Relaxed structures: Cu2BiScSe4

The Sc and Bi atoms of Cu2BiScSe4 were arranged in different patterns on the sites that they share. All patterns used one cell of 16 atoms with 4 of these sites, and the atoms and the lattice relaxed.

Cu2BiScSe4 (Fmm2), relaxed in HSE06 (VASP):
{"group": "Fmm2", "cell": {"a": 8.518, "b": 8.524, "c": 11.61}, "sites": [["Bi", "4a", 0, 0, 0.0002], ["Cu", "8b", 0.25, 0.25, 0.25], ["Sc", "4a", 0, 0, 0.4999], ["Se", "8c", 0, 0.2324, 0.6415], ["Se", "8d", 0.2327, 0, 0.3584]]}

Cu2BiScSe4 (Fmm2), relaxed in PBEsol (VASP):
{"group": "Fmm2", "cell": {"a": 8.351, "b": 8.359, "c": 11.58}, "sites": [["Bi", "4a", 0, 0, 0], ["Cu", "8b", 0.25, 0.25, 0.25], ["Sc", "4a", 0, 0, 0.5001], ["Se", "8c", 0, 0.2309, 0.6458], ["Se", "8d", 0.2307, 0, 0.3541]]}

Cu2BiScSe4 (Fmm2), relaxed in r2SCAN (VASP):
{"group": "Fmm2", "cell": {"a": 8.458, "b": 8.462, "c": 11.616}, "sites": [["Bi", "4a", 0, 0, 0.0001], ["Cu", "8b", 0.25, 0.25, 0.2499], ["Sc", "4a", 0, 0, 0.5], ["Se", "8c", 0, 0.2315, 0.6445], ["Se", "8d", 0.2316, 0, 0.3556]]}

Cu2BiScSe4 (Amm2), relaxed in HSE06 (VASP):
{"group": "Amm2", "cell": {"a": 4.152, "b": 9.242, "c": 10.569}, "sites": [["Bi", "2a", 0, 0, 0.9404], ["Cu", "4e", 0.5, 0.2183, 0.251], ["Sc", "2a", 0, 0, 0.5298], ["Se", "2b", 0.5, 0, 0.1137], ["Se", "2b", 0.5, 0, 0.6784], ["Se", "4d", 0, 0.202, 0.3679]]}

Cu2BiScSe4 (Amm2), relaxed in r2SCAN (VASP):
{"group": "Amm2", "cell": {"a": 4.139, "b": 9.133, "c": 10.645}, "sites": [["Bi", "2a", 0, 0, 0.9454], ["Cu", "4e", 0.5, 0.2236, 0.2503], ["Sc", "2a", 0, 0, 0.5283], ["Se", "2b", 0.5, 0, 0.1206], ["Se", "2b", 0.5, 0, 0.677], ["Se", "4d", 0, 0.2015, 0.3641]]}

Cu2BiScSe4 (Pmm2), relaxed in HSE06 (VASP):
{"group": "Pmm2", "cell": {"a": 4.229, "b": 8.602, "c": 5.798}, "sites": [["Bi", "1b", 0, 0.5, 0.0009], ["Cu", "2h", 0.5, 0.2371, 0.501], ["Sc", "1a", 0, 0, 0.0025], ["Se", "1c", 0.5, 0, 0.7451], ["Se", "1d", 0.5, 0.5, 0.6847], ["Se", "2g", 0, 0.2297, 0.2825]]}

Cu2BiScSe4 (Pmm2), relaxed in PBEsol (VASP):
{"group": "Pmm2", "cell": {"a": 4.148, "b": 8.434, "c": 5.784}, "sites": [["Bi", "1b", 0, 0.5, 0.0037], ["Cu", "2h", 0.5, 0.2388, 0.5017], ["Sc", "1a", 0, 0, 0.0003], ["Se", "1c", 0.5, 0, 0.7361], ["Se", "1d", 0.5, 0.5, 0.6754], ["Se", "2g", 0, 0.2269, 0.2906]]}

Cu2BiScSe4 (Pmm2), relaxed in r2SCAN (VASP):
{"group": "Pmm2", "cell": {"a": 4.188, "b": 8.538, "c": 5.817}, "sites": [["Bi", "1b", 0, 0.5, 0.0019], ["Cu", "2h", 0.5, 0.2379, 0.5014], ["Sc", "1a", 0, 0, 0.0024], ["Se", "1c", 0.5, 0, 0.7401], ["Se", "1d", 0.5, 0.5, 0.6771], ["Se", "2g", 0, 0.2283, 0.2879]]}
